Computed properties of Li5Co2S4Br (Imm2)

This crystal was built from Na5Co2S4Br (I4mm) by replacing Na by Li.

Structure relaxed by PBEsol in the program VASP. Also run on that structure: the hybrid HSE06 (VASP). Relaxed separately: the machine-learned potential PET-OMat-S.

Computing times, on virtual CPUs of a shared Intel Xeon server
Method | k-points | One run
PBEsol (VASP) | 6×6×6 | 3.8 min on 6 CPUs
HSE06 (VASP) | 3×3×3 | 9.1 min on 16 CPUs
PET-OMat-S | n/a | under 1 s on 1 CPU
One run is the wall time to compute the 12-atom cell from scratch, at fixed geometry with those k-points, plus any analysis of its bands, orbitals and charges, which differs between methods.

To within 0.02 Å, the relaxed crystal has the higher symmetry I4mm. In a test of crystals so near a higher symmetry, about one in twenty had stopped over 1 meV per atom short of its minimum. The formation energy's elemental references include the Br2 molecule and the S8 molecule. Bulk Li5Co2S4Br was computed with one antiparallel order, which can lower its symmetry. At its relaxed geometry under PBEsol, the parallel order ends about 115 meV per magnetic atom higher, and no other order was tried.

The crystal is orthorhombic (Imm2). Its primitive cell in fractional coordinates:
a, b, c = 6.461, 6.461, 6.461 Å; α, β, γ = 101.76°, 101.79°, 126.29°
Li 0.0139 0.0139 0
Li 0.8557 0.8557 0.4302
Li 0.4255 0.8557 0
Li 0.4255 0.4255 0.5698
Li 0.8557 0.4255 0
S 0.2426 0.9425 0.3001
S 0.9426 0.2426 0.3
S 0.6425 0.9425 0.6999
S 0.9426 0.6426 0.7
Co 0.6918 0.1918 0.5
Co 0.1916 0.6916 0.5
Br 0.4558 0.4558 0

Property | Method and value
Band gap (eV) | PBEsol gives 0.06, HSE06 gives 3.10
Formation energy (eV/atom) | PBEsol gives −0.977, PET-OMat-S gives −0.947
Volume per atom (Å³) | PBEsol gives 16.16, PET-OMat-S gives 16.80
Bulk modulus (GPa) | PET-OMat-S gives 29

PBEsol+DMFT in the program w2dynamics has no result, as its moments came out too far above those with which the cell was relaxed.

At 0 K, PET-OMat-S finds no imaginary vibration at the zone centre.